Relaxed structures: Ga3AlBP5

In Ga3AlBP5, every P atom was replaced by N or As. Each began in the structure of Ga3AlBP5, and the atoms and the lattice relaxed within its symmetry.

Ga3AlBP5 (R3m), relaxed in HISS+SOC:
{"group": "R3m", "cell": {"a": 3.72, "c": 46.004}, "sites": [["Al", "3a", 0, 0, 0.2038], ["B", "3a", 0, 0, 0.5987], ["Ga", "3a", 0, 0, 0.3986], ["Ga", "3a", 0, 0, 0.8009], ["Ga", "3a", 0, 0, 0.9961], ["P", "3a", 0, 0, 0.1527], ["P", "3a", 0, 0, 0.3478], ["P", "3a", 0, 0, 0.556], ["P", "3a", 0, 0, 0.7502], ["P", "3a", 0, 0, 0.9452]]}

Ga3AlBN5 (R3m), unstable to distortion according to a learned potential, relaxed in HISS+SOC:
{"group": "R3m", "cell": {"a": 3.04, "c": 37.205}, "sites": [["Al", "3a", 0, 0, 0.7948], ["B", "3a", 0, 0, 0.404], ["Ga", "3a", 0, 0, 0.0051], ["Ga", "3a", 0, 0, 0.1974], ["Ga", "3a", 0, 0, 0.6013], ["N", "3a", 0, 0, 0.0568], ["N", "3a", 0, 0, 0.2487], ["N", "3a", 0, 0, 0.4445], ["N", "3a", 0, 0, 0.6526], ["N", "3a", 0, 0, 0.8447]]}

Ga3AlBAs5 (R3m), relaxed in HISS+SOC:
{"group": "R3m", "cell": {"a": 3.871, "c": 47.819}, "sites": [["Al", "3a", 0, 0, 0.7964], ["As", "3a", 0, 0, 0.0546], ["As", "3a", 0, 0, 0.2498], ["As", "3a", 0, 0, 0.4445], ["As", "3a", 0, 0, 0.6521], ["As", "3a", 0, 0, 0.8474], ["B", "3a", 0, 0, 0.4013], ["Ga", "3a", 0, 0, 0.0036], ["Ga", "3a", 0, 0, 0.1991], ["Ga", "3a", 0, 0, 0.6013]]}

Ga3AlBAs5 (R3m), held on the lattice of Ga3AlBP5, relaxed in HISS+SOC:
{"group": "R3m", "cell": {"a": 3.72, "c": 46.004}, "sites": [["Al", "3a", 0, 0, 0.7966], ["As", "3a", 0, 0, 0.0547], ["As", "3a", 0, 0, 0.2498], ["As", "3a", 0, 0, 0.4443], ["As", "3a", 0, 0, 0.6521], ["As", "3a", 0, 0, 0.8473], ["B", "3a", 0, 0, 0.4005], ["Ga", "3a", 0, 0, 0.0039], ["Ga", "3a", 0, 0, 0.1993], ["Ga", "3a", 0, 0, 0.6015]]}
